Computed properties of K3VTe4 (I-43m)

The starting structure is a calculated one, made by putting other elements into a structure from the Materials Project or the Crystallography Open Database and relaxing it with the learned potential PET-OMat.

How was it computed?
The geometry is from HSE06 (our DFT code, 420 eV cutoff) under symmetry constraints. Single-point runs followed with G0W0@r2SCAN (VASP). Values from r2SCAN (our DFT code) follow a separate relaxation.

Computing times, on virtual CPUs of a shared Intel Xeon server
Method | k-points | One run
HSE06 (our DFT code) | 4×4×4 | 3 min on 2 CPUs
r2SCAN (our DFT code) | 4×4×4 | 58 s on 1 CPU
r2SCAN+D3(BJ)-ATM (our DFT code) | 4×4×4 | 40 s on 1 CPU
HSE03 (VASP) | 3×3×3 | not given
G0W0@r2SCAN (VASP) | 2×2×2 | not given
evGW@r2SCAN (VASP) | 2×2×2 | not given
PBEsol+DMFT (w2dynamics) | 6×6×6 | not given
One run is the wall time to compute the 8-atom cell from scratch, at fixed geometry with those k-points, plus any analysis of its bands, orbitals and charges, which differs between methods. Semilocal runs correct the energies, forces and stresses of HSE03 (VASP) for a coarse k-mesh, and a single run's time leaves them out. DMFT's k-points and times are for primitive cells, which can have fewer atoms, and one run covers its bands and all the iterations of its loop.

A machine-learned potential finds that this structure, once disturbed, distorts and gains at least 7 meV per atom. The G0W0@r2SCAN gap is rough, as its basis and k-mesh aren't fully converged. Spin-orbit coupling is left out of the properties listed below, though the crystal holds Te.

Where are the atoms?
The crystal is cubic (I-43m). Its primitive cell in POSCAR format:
K3VTe4
1.0
-4.2608 4.2608 4.2608
4.2608 -4.2608 4.2608
4.2608 4.2608 -4.2608
K V Te
3 1 4
Direct
0.5 0.5 0
0.5 0 0.5
0 0.5 0.5
0 0 0
0.3383 0 0
0 0.3383 0
0.6617 0.6617 0.6617
0 0 0.3383

What is known of its stability?
At 0 K, HSE06 finds almost no stiffness against one strain.

What does the calculation predict?
Band gap (eV): HSE06 gives 1.37, G0W0@r2SCAN gives 1.95, r2SCAN gives 0.76
Formation energy (eV/atom): HSE06 gives −0.822, r2SCAN gives −0.894
Volume per atom (Å³): HSE06 gives 38.68, r2SCAN gives 38.09
Harmonic-mean electron mass (m_e): r2SCAN gives 0.886

In HSE06 the gap is direct. evGW@r2SCAN tends to overestimate gaps. The self-consistent evGW@r2SCAN in the program VASP gives a band gap of 2.60 eV. LDA in the program GPAW disagrees on the volume per atom, giving 33.52 Å³. Local-orbital LDA in the program CP2K disagrees on the volume per atom, giving 34.00 Å³. Dynamical mean-field theory (PBEsol+DMFT in w2dynamics; U = 4.9 eV and J = 0.64 eV on V d; a static U of 2 eV on Te p) describes the paramagnet at 600 K. Such results depend on U and J, and a gap is typically 0.6 eV off. The paramagnet is an insulator, whose states are 2% V d just below the gap and 66% just above. It has a gap of about 0.6 eV and no large unscreened d moment.